Orthorhombic LaYRu4Si4 from first principles

LaYRu4Si4 was modelled from LaRu2Si2 (I4/mmm) by replacing 50% of the La by Y in an ordered pattern.

How was it computed?
VASP relaxed the cell in PBEsol, with PBE PAW potentials (Si, Y_sv, Ru_pv, La), a 450 eV cutoff, Gaussian smearing of 0.1 eV. A copy was also relaxed with the machine-learned potential PET-OMAD-S.

Computing times, on virtual CPUs of a shared Intel Xeon server
Method | k-points | One run
PBEsol (VASP) | 6×6×5 | 3.9 min on 1 CPU
LAK (VASP) | 6×6×5 | 8 min on 1 CPU
PET-OMAD-S | n/a | under 1 s on 1 CPU
One run is the wall time to compute the 10-atom cell from scratch, at fixed geometry with those k-points, plus any analysis of its bands, orbitals and charges, which differs between methods.

The thermal expansion is from quasi-harmonic theory to first order, for the perfect crystal. Against 85 measured crystals, PBEsol's mean coefficient was typically 8% off in insulators and 12% in metals, mostly too low, and one time in ten a quarter off or more. The phonons were computed in supercells, with k-meshes of their own and a smearing of 0.3 eV. The learned potential's expansion is only a rough guide: typically 10% off PBEsol's, and at times a third or more. A metal's electrons add a small part, which the learned potential leaves out. The heat capacity is that of harmonic phonons and any free electrons at the static lattice, with the work of expansion. Against 97 measured crystals, PBEsol's heat capacity was typically 1.5% off, and one time in ten 5% or more.

Where are the atoms?
The crystal is orthorhombic (Cmmm). Its primitive cell in extended XYZ format, in Å:
10
Lattice="-2.0846 -2.0846 -4.8268 2.0846 2.0846 -4.8268 4.1705 -4.1705 0" pbc="T T T"
Si 0 0 -3.54
Si 2.085 -2.085 -8.359
Si 2.085 -2.085 -1.295
Si 0 0 -6.114
Ru 4.179 -2.094 -2.413
Ru -0.008 -2.077 -2.413
Ru 2.094 -4.179 -2.413
Ru 2.077 0.008 -2.413
Y 0 0 0
La 2.085 -2.085 -4.827

What is known of its stability?
At 0 K, PBEsol finds no imaginary vibration at the zone centre. Its PBEsol energy of mixing from LaRu2Si2 and YRu2Si2 in the I4/mmm structure is +8 meV/atom.

What does the calculation predict?
Property | Method and value
Formation energy (eV/atom) | PBEsol gives −0.907, PET-OMAD-S gives −0.895
Volume per atom (Å³) | PBEsol gives 16.79, PET-OMAD-S gives 16.76
Mean linear thermal expansion coefficient at 300 K (10⁻⁶/K) | PBEsol gives 6.65, PET-OMAD-S gives 6.03
Heat capacity at constant pressure at 300 K (J/(K·mol of atoms)) | PBEsol gives 22.6, PET-OMAD-S gives 22.3

It has no band gap in PBEsol.